Crystal record: Ga2AlAs2Sb (Cm)

The starting structure is that of GaAs (F-43m), with 1/3 of the Ga replaced by Al and 1/3 of the As replaced by Sb in one ordered arrangement.

Structure relaxed by PBE in the program GPAW. Also run on that structure: the hybrid HSE06@PBE (GPAW). Relaxed separately: the machine-learned potential PET-OMat-S.

Computing times, on virtual CPUs of a shared server
Method | k-points | One run
PBE (GPAW) | 6×6×4 | 85 s on 2 CPUs
HSE06@PBE (GPAW) | 3×3×3 | 59 s on 2 CPUs
PET-OMat-S | n/a | under 1 s on 1 CPU
One run is the wall time to compute the 6-atom cell from scratch, at fixed geometry with those k-points, plus any analysis of its bands, orbitals and charges, which differs between methods.

The crystal is monoclinic, Cm (No. 8), with a = 13.840 Å, b = 4.181 Å, c = 5.896 Å, β = 115.1°. Its sites are Al 2a (0.9912, 0, 0.979); Ga 2a (0.3415, 0, 0.331), 2a (0.6671, 0, 0.689); As 2a (0.4985, 0, 0.751), 2a (0.8356, 0, 0.085); Sb 2a (0.1662, 0, 0.415). Al has 3 As at 2.49 to 2.51 and 1 Sb at 2.68 Å.

Band gap (eV): PBE gives 0.35, HSE06@PBE gives 1.02
Formation energy (eV/atom): PBE gives −0.304, PET-OMat-S gives −0.288
Volume per atom (Å³): PBE gives 25.75, PET-OMat-S gives 25.69
Bulk modulus (GPa): PET-OMat-S gives 56
Harmonic-mean electron mass (m_e): PBE gives 0.031
Harmonic-mean hole mass (m_e): PBE gives 0.07

In PBE the gap is direct; the valence edge is mainly Sb p and As p; the conduction edge is mainly Ga s and As s.

At 0 K, PET-OMat-S finds no imaginary vibration in a supercell of 48 atoms.